Relaxed structures: PdAu2Zn5

In PdAu2Zn5, one Pd atom in 4 was replaced by Ni, In or Pt. All runs used one cell of 32 atoms, in which the atoms and the lattice relaxed.

PdAu2Zn5 (C2/m), relaxed in r2SCAN:
{"group": "C2/m", "cell": {"a": 5.885, "b": 5.876, "c": 7.458, "beta": 113.17}, "sites": [["Au", "4i", 0.2442, 0, 0.4881], ["Pd", "2a", 0, 0, 0], ["Zn", "2b", 0, 0.5, 0], ["Zn", "8j", 0.13, 0.2497, 0.7597]]}

PdAu2Zn5 (C2/m), relaxed in PBEsol:
{"group": "C2/m", "cell": {"a": 5.841, "b": 5.834, "c": 7.436, "beta": 113.06}, "sites": [["Au", "4i", 0.2443, 0, 0.4883], ["Pd", "2a", 0, 0, 0], ["Zn", "2b", 0, 0.5, 0], ["Zn", "8j", 0.1298, 0.2498, 0.7593]]}

PdAu2Zn5 (C2/m), relaxed in HISS:
{"group": "C2/m", "cell": {"a": 5.916, "b": 5.909, "c": 7.48, "beta": 113.22}, "sites": [["Au", "4i", 0.2443, 0, 0.4882], ["Pd", "2a", 0, 0, 0], ["Zn", "2b", 0, 0.5, 0], ["Zn", "8j", 0.1292, 0.2496, 0.7581]]}

PdAu2Zn5 (C2/m), relaxed in HSE06:
{"group": "C2/m", "cell": {"a": 5.935, "b": 5.933, "c": 7.505, "beta": 113.25}, "sites": [["Au", "4i", 0.2444, 0, 0.4883], ["Pd", "2a", 0, 0, 0], ["Zn", "2b", 0, 0.5, 0], ["Zn", "8j", 0.129, 0.2496, 0.7578]]}

Ni substituting for Pd in PdAu2Zn5 (C2/m), 1 in 4, relaxed in r2SCAN:
{"group": "C2/m", "cell": {"a": 11.744, "b": 11.694, "c": 7.44, "beta": 113.31}, "sites": [["Au", "4i", 0.1237, 0.5, 0.4939], ["Au", "4i", 0.1256, 0, 0.5035], ["Au", "8j", 0.1305, 0.2497, 0.522], ["Ni", "2a", 0, 0, 0], ["Pd", "2b", 0, 0.5, 0], ["Pd", "4e", 0.25, 0.25, 0], ["Zn", "4g", 0, 0.2482, 0], ["Zn", "4i", 0.2491, 0, 0.9985], ["Zn", "8j", 0.0602, 0.1218, 0.7658], ["Zn", "8j", 0.0634, 0.3746, 0.7601], ["Zn", "8j", 0.1787, 0.1205, 0.2347], ["Zn", "8j", 0.1818, 0.3734, 0.2394]]}

Ni substituting for Pd in PdAu2Zn5 (C2/m), 1 in 4, relaxed in PBEsol:
{"group": "C2/m", "cell": {"a": 11.657, "b": 11.617, "c": 7.415, "beta": 113.22}, "sites": [["Au", "4i", 0.1239, 0.5, 0.4944], ["Au", "4i", 0.1249, 0, 0.5012], ["Au", "8j", 0.1303, 0.2496, 0.5212], ["Ni", "2a", 0, 0, 0], ["Pd", "2b", 0, 0.5, 0], ["Pd", "4e", 0.25, 0.25, 0], ["Zn", "4g", 0, 0.2487, 0], ["Zn", "4i", 0.2497, 0, 0.9992], ["Zn", "8j", 0.0606, 0.1219, 0.7656], ["Zn", "8j", 0.063, 0.3745, 0.7593], ["Zn", "8j", 0.179, 0.121, 0.235], ["Zn", "8j", 0.1822, 0.3738, 0.2401]]}

Ni substituting for Pd in PdAu2Zn5 (C2/m), 1 in 4, relaxed in HISS:
{"group": "C2/m", "cell": {"a": 11.829, "b": 11.801, "c": 7.43, "beta": 113.58}, "sites": [["Au", "4i", 0.1237, 0, 0.4971], ["Au", "4i", 0.1239, 0.5, 0.4936], ["Au", "8j", 0.1298, 0.2496, 0.5188], ["Ni", "2a", 0, 0, 0], ["Pd", "2b", 0, 0.5, 0], ["Pd", "4e", 0.25, 0.25, 0], ["Zn", "4g", 0, 0.2497, 0], ["Zn", "4i", 0.2495, 0.5, 0.9997], ["Zn", "8j", 0.0615, 0.1219, 0.7653], ["Zn", "8j", 0.063, 0.3745, 0.7576], ["Zn", "8j", 0.1794, 0.1213, 0.2354], ["Zn", "8j", 0.1838, 0.3744, 0.2416]]}

Ni substituting for Pd in PdAu2Zn5 (C2/m), 1 in 4, relaxed in HSE06:
{"group": "C2/m", "cell": {"a": 11.839, "b": 11.812, "c": 7.488, "beta": 113.35}, "sites": [["Au", "4i", 0.1237, 0.5, 0.4932], ["Au", "4i", 0.1239, 0, 0.4977], ["Au", "8j", 0.1299, 0.2496, 0.5191], ["Ni", "2a", 0, 0, 0], ["Pd", "2b", 0, 0.5, 0], ["Pd", "4e", 0.25, 0.25, 0], ["Zn", "4g", 0, 0.2495, 0], ["Zn", "4i", 0.2499, 0.5, 0], ["Zn", "8j", 0.0613, 0.1221, 0.7643], ["Zn", "8j", 0.0631, 0.3745, 0.7575], ["Zn", "8j", 0.1798, 0.1213, 0.2363], ["Zn", "8j", 0.1837, 0.3743, 0.2418]]}

In substituting for Pd in PdAu2Zn5 (C2/m), 1 in 4, relaxed in r2SCAN:
{"group": "C2/m", "cell": {"a": 12.203, "b": 11.813, "c": 7.401, "beta": 114.35}, "sites": [["Au", "4i", 0.1157, 0, 0.4623], ["Au", "4i", 0.1191, 0.5, 0.4766], ["Au", "8j", 0.1184, 0.2492, 0.4738], ["In", "2a", 0, 0, 0], ["Pd", "2b", 0, 0.5, 0], ["Pd", "4e", 0.25, 0.25, 0], ["Zn", "4g", 0, 0.2538, 0], ["Zn", "4i", 0.2458, 0.5, 0.9992], ["Zn", "8j", 0.0693, 0.376, 0.7586], ["Zn", "8j", 0.0782, 0.1286, 0.7473], ["Zn", "8j", 0.1903, 0.377, 0.241], ["Zn", "8j", 0.2032, 0.1304, 0.2525]]}

In substituting for Pd in PdAu2Zn5 (C2/m), 1 in 4, relaxed in PBEsol:
{"group": "C2/m", "cell": {"a": 12.098, "b": 11.749, "c": 7.369, "beta": 114.16}, "sites": [["Au", "4i", 0.116, 0, 0.4643], ["Au", "4i", 0.1191, 0.5, 0.4765], ["Au", "8j", 0.1191, 0.249, 0.4769], ["In", "2a", 0, 0, 0], ["Pd", "2b", 0, 0.5, 0], ["Pd", "4e", 0.25, 0.25, 0], ["Zn", "4g", 0, 0.2548, 0], ["Zn", "4i", 0.2449, 0.5, 0.9987], ["Zn", "8j", 0.0689, 0.3756, 0.7571], ["Zn", "8j", 0.0774, 0.1284, 0.7484], ["Zn", "8j", 0.1907, 0.3768, 0.242], ["Zn", "8j", 0.2025, 0.13, 0.2523]]}

In substituting for Pd in PdAu2Zn5 (C2/m), 1 in 4, relaxed in HISS:
{"group": "C2/m", "cell": {"a": 12.208, "b": 11.946, "c": 7.401, "beta": 114.38}, "sites": [["Au", "4i", 0.1166, 0, 0.4684], ["Au", "4i", 0.1211, 0.5, 0.4821], ["Au", "8j", 0.1207, 0.249, 0.4826], ["In", "2a", 0, 0, 0], ["Pd", "2b", 0, 0.5, 0], ["Pd", "4e", 0.25, 0.25, 0], ["Zn", "4g", 0, 0.2544, 0], ["Zn", "4i", 0.2448, 0.5, 0.998], ["Zn", "8j", 0.067, 0.3756, 0.7553], ["Zn", "8j", 0.0755, 0.1293, 0.7485], ["Zn", "8j", 0.1898, 0.377, 0.2432], ["Zn", "8j", 0.2002, 0.131, 0.2521]]}

In substituting for Pd in PdAu2Zn5 (C2/m), 1 in 4, relaxed in HSE06:
{"group": "C2/m", "cell": {"a": 12.278, "b": 11.969, "c": 7.437, "beta": 114.36}, "sites": [["Au", "4i", 0.1163, 0, 0.4666], ["Au", "4i", 0.1206, 0.5, 0.4809], ["Au", "8j", 0.12, 0.2489, 0.4797], ["In", "2a", 0, 0, 0], ["Pd", "2b", 0, 0.5, 0], ["Pd", "4e", 0.25, 0.25, 0], ["Zn", "4g", 0, 0.2545, 0], ["Zn", "4i", 0.2448, 0.5, 0.9981], ["Zn", "8j", 0.0672, 0.3757, 0.7551], ["Zn", "8j", 0.0762, 0.1293, 0.7472], ["Zn", "8j", 0.1902, 0.377, 0.2435], ["Zn", "8j", 0.2014, 0.1311, 0.2533]]}

Pt substituting for Pd in PdAu2Zn5 (C2/m), 1 in 4, relaxed in r2SCAN:
{"group": "C2/m", "cell": {"a": 11.748, "b": 11.73, "c": 7.489, "beta": 113.14}, "sites": [["Au", "4i", 0.1208, 0.5, 0.4843], ["Au", "4i", 0.1273, 0, 0.5088], ["Au", "8j", 0.1283, 0.2502, 0.5131], ["Pd", "2b", 0, 0.5, 0], ["Pd", "4e", 0.25, 0.25, 0], ["Pt", "2a", 0, 0, 0], ["Zn", "4g", 0, 0.2478, 0], ["Zn", "4i", 0.2465, 0, 0.9949], ["Zn", "8j", 0.0605, 0.1262, 0.7572], ["Zn", "8j", 0.0668, 0.3756, 0.7619], ["Zn", "8j", 0.1823, 0.3723, 0.2376], ["Zn", "8j", 0.1857, 0.1226, 0.2436]]}

Pt substituting for Pd in PdAu2Zn5 (C2/m), 1 in 4, relaxed in PBEsol:
{"group": "C2/m", "cell": {"a": 11.642, "b": 11.629, "c": 7.485, "beta": 112.95}, "sites": [["Au", "4i", 0.1211, 0.5, 0.4851], ["Au", "4i", 0.1258, 0, 0.5033], ["Au", "8j", 0.1282, 0.2501, 0.5126], ["Pd", "2b", 0, 0.5, 0], ["Pd", "4e", 0.25, 0.25, 0], ["Pt", "2a", 0, 0, 0], ["Zn", "4g", 0, 0.2485, 0], ["Zn", "4i", 0.2475, 0, 0.9965], ["Zn", "8j", 0.0616, 0.126, 0.7574], ["Zn", "8j", 0.0662, 0.3754, 0.7608], ["Zn", "8j", 0.1831, 0.373, 0.2386], ["Zn", "8j", 0.1857, 0.1233, 0.2433]]}

Pt substituting for Pd in PdAu2Zn5 (C2/m), 1 in 4, relaxed in HISS:
{"group": "C2/m", "cell": {"a": 11.804, "b": 11.795, "c": 7.505, "beta": 113.18}, "sites": [["Au", "4i", 0.1206, 0.5, 0.4841], ["Au", "4i", 0.1265, 0, 0.5045], ["Au", "8j", 0.1286, 0.2503, 0.5139], ["Pd", "2b", 0, 0.5, 0], ["Pd", "4e", 0.25, 0.25, 0], ["Pt", "2a", 0, 0, 0], ["Zn", "4g", 0, 0.247, 0], ["Zn", "4i", 0.246, 0, 0.9961], ["Zn", "8j", 0.0607, 0.1257, 0.7557], ["Zn", "8j", 0.0662, 0.3753, 0.7606], ["Zn", "8j", 0.1831, 0.3729, 0.239], ["Zn", "8j", 0.1857, 0.1228, 0.2446]]}

Pt substituting for Pd in PdAu2Zn5 (C2/m), 1 in 4, relaxed in HSE06:
{"group": "C2/m", "cell": {"a": 11.842, "b": 11.831, "c": 7.538, "beta": 113.16}, "sites": [["Au", "4i", 0.1207, 0.5, 0.4845], ["Au", "4i", 0.1264, 0, 0.5045], ["Au", "8j", 0.1284, 0.2502, 0.5132], ["Pd", "2b", 0, 0.5, 0], ["Pd", "4e", 0.25, 0.25, 0], ["Pt", "2a", 0, 0, 0], ["Zn", "4g", 0, 0.2473, 0], ["Zn", "4i", 0.2465, 0, 0.9964], ["Zn", "8j", 0.0609, 0.1257, 0.7557], ["Zn", "8j", 0.0661, 0.3753, 0.7601], ["Zn", "8j", 0.1833, 0.373, 0.2395], ["Zn", "8j", 0.1858, 0.1229, 0.2448]]}
